Relaxed structures: Y3In3AlGaN8

In Y3In3AlGaN8, a fraction x of the Y atoms was replaced by Sc. Every composition used one cell of 16 atoms with 3 of these sites, and the atoms and the lattice relaxed.

Y3In3AlGaN8 (Cm), unstable to distortion according to a learned potential, relaxed in PBE (SIESTA):
{"group": "Cm", "cell": {"a": 21.558, "b": 3.334, "c": 5.782, "beta": 95.32}, "sites": [["Al", "2a", 0.498, 0, 0.5068], ["Ga", "2a", 0.0041, 0, 0.9824], ["In", "2a", 0.1197, 0, 0.3718], ["In", "2a", 0.1208, 0.5, 0.8704], ["In", "2a", 0.3765, 0.5, 0.6248], ["N", "2a", 0.0517, 0.5, 0.1916], ["N", "2a", 0.0547, 0, 0.6823], ["N", "2a", 0.1832, 0, 0.0596], ["N", "2a", 0.1845, 0.5, 0.5602], ["N", "2a", 0.3122, 0, 0.4334], ["N", "2a", 0.3154, 0.5, 0.9453], ["N", "2a", 0.4463, 0.5, 0.3433], ["N", "2a", 0.4483, 0, 0.8035], ["Y", "2a", 0.2491, 0.5, 0.2476], ["Y", "2a", 0.2491, 0, 0.748], ["Y", "2a", 0.3864, 0, 0.1291]]}

Y2ScIn3AlGaN8 (Cm), relaxed in PBE (SIESTA):
{"group": "Cm", "cell": {"a": 21.332, "b": 3.299, "c": 5.705, "beta": 95.21}, "sites": [["Al", "2a", 0.4984, 0, 0.5018], ["Ga", "2a", 0.4996, 0.5, 0.9999], ["In", "2a", 0.1192, 0.5, 0.8722], ["In", "2a", 0.1206, 0, 0.3745], ["In", "2a", 0.3788, 0.5, 0.6271], ["N", "2a", 0.0521, 0, 0.6749], ["N", "2a", 0.0522, 0.5, 0.1914], ["N", "2a", 0.1837, 0, 0.0596], ["N", "2a", 0.1861, 0.5, 0.5647], ["N", "2a", 0.3158, 0, 0.4283], ["N", "2a", 0.319, 0.5, 0.953], ["N", "2a", 0.4436, 0.5, 0.3146], ["N", "2a", 0.4457, 0, 0.8069], ["Sc", "2a", 0.3835, 0, 0.1307], ["Y", "2a", 0.2505, 0.5, 0.249], ["Y", "2a", 0.2513, 0, 0.7515]]}

YSc2In3AlGaN8 (Cm), relaxed in PBE (SIESTA):
{"group": "Cm", "cell": {"a": 21.175, "b": 3.257, "c": 5.631, "beta": 95.28}, "sites": [["Al", "2a", 0.4983, 0, 0.4999], ["Ga", "2a", 0.4995, 0.5, 0], ["In", "2a", 0.1204, 0.5, 0.8718], ["In", "2a", 0.122, 0, 0.3773], ["In", "2a", 0.377, 0.5, 0.6263], ["N", "2a", 0.0524, 0, 0.673], ["N", "2a", 0.0533, 0.5, 0.1944], ["N", "2a", 0.1851, 0, 0.0521], ["N", "2a", 0.1906, 0.5, 0.5778], ["N", "2a", 0.3139, 0, 0.439], ["N", "2a", 0.3159, 0.5, 0.9444], ["N", "2a", 0.4427, 0.5, 0.3118], ["N", "2a", 0.4457, 0, 0.8093], ["Sc", "2a", 0.2512, 0, 0.7501], ["Sc", "2a", 0.3819, 0, 0.1244], ["Y", "2a", 0.2501, 0.5, 0.2484]]}

Sc3In3AlGaN8 (Cm), relaxed in PBE (SIESTA):
{"group": "Cm", "cell": {"a": 20.972, "b": 3.213, "c": 5.553, "beta": 95.15}, "sites": [["Al", "2a", 0.4983, 0, 0.4996], ["Ga", "2a", 0.4991, 0.5, 0.9995], ["In", "2a", 0.1219, 0.5, 0.8736], ["In", "2a", 0.1239, 0, 0.3754], ["In", "2a", 0.3757, 0.5, 0.6255], ["N", "2a", 0.0534, 0, 0.6759], ["N", "2a", 0.0538, 0.5, 0.192], ["N", "2a", 0.1897, 0, 0.0616], ["N", "2a", 0.192, 0.5, 0.5671], ["N", "2a", 0.3104, 0, 0.4272], ["N", "2a", 0.3137, 0.5, 0.9509], ["N", "2a", 0.4427, 0.5, 0.3147], ["N", "2a", 0.4445, 0, 0.808], ["Sc", "2a", 0.2505, 0, 0.7514], ["Sc", "2a", 0.251, 0.5, 0.2492], ["Sc", "2a", 0.3792, 0, 0.1282]]}
